Relaxed structures: ScAgGe

Films of ScAgGe with (10-10) faces were cut to different thicknesses. Each has the bulk's composition, and bare surfaces. Indices refer to the conventional cell of the ordered crystal (P-62m). The in-plane lattice was held at the bulk's, and all atoms relaxed.

ScAgGe (P-62m), relaxed in PBEsol (VASP):
{"group": "P-62m", "cell": {"a": 6.813, "c": 3.997}, "sites": [["Ag", "3g", 0, 0.253, 0.5], ["Ge", "1a", 0, 0, 0], ["Ge", "2d", "1/3", "2/3", 0.5], ["Sc", "3f", 0, 0.5815, 0]]}

The (10-10) surface of ScAgGe (P-62m), 3.9 Å film, relaxed in PBEsol (VASP):
6
Lattice="6.813 0 0 0 3.9972 0 0 0 15.9151" pbc="T T F"
Ag 0.835 1.999 6.483
Ge 3.456 1.999 6.978
Sc 5.364 0 7.604
Sc 1.958 0 8.311
Ge 0.05 1.999 8.937
Ag 4.242 1.999 9.432

The (10-10) surface of ScAgGe (P-62m), 9.8 Å film, relaxed in PBEsol (VASP):
15
Lattice="6.813 0 0 0 3.9972 0 0 0 21.8154" pbc="T T F"
Ag 0.928 1.999 6.537
Ge 3.511 1.999 6.888
Sc 5.318 0 7.481
Sc 2.037 0 8.356
Ge 6.756 1.999 8.934
Ag 4.221 1.999 9.427
Ge 3.351 0 10.908
Sc 6.256 0 10.908
Ag 1.637 1.999 10.908
Ag 4.221 1.999 12.388
Ge 6.756 1.999 12.881
Sc 2.037 0 13.46
Sc 5.318 0 14.335
Ge 3.511 1.999 14.928
Ag 0.928 1.999 15.279

The (10-10) surface of ScAgGe (P-62m), 15.7 Å film, relaxed in PBEsol (VASP):
24
Lattice="6.813 0 0 0 3.9972 0 0 0 27.7156" pbc="T T F"
Ag 0.947 1.999 6.556
Ge 3.522 1.999 6.899
Sc 5.326 0 7.484
Sc 2.054 0 8.376
Ge 6.768 1.999 8.936
Ag 4.239 1.999 9.431
Ge 3.383 0 10.911
Sc 6.249 0 10.894
Ag 1.657 1.999 10.905
Ag 4.242 1.999 12.401
Ge 6.788 1.999 12.87
Sc 1.952 0 13.386
Sc 5.359 0 14.33
Ge 3.382 1.999 14.846
Ag 0.836 1.999 15.315
Sc 2.842 0 16.821
Ge 6.79 0 16.804
Ag 5.064 1.999 16.811
Ag 0.832 1.999 18.285
Ge 3.361 1.999 18.78
Sc 5.46 0 19.339
Sc 1.92 0 20.231
Ge 0.115 1.999 20.816
Ag 4.354 1.999 21.16
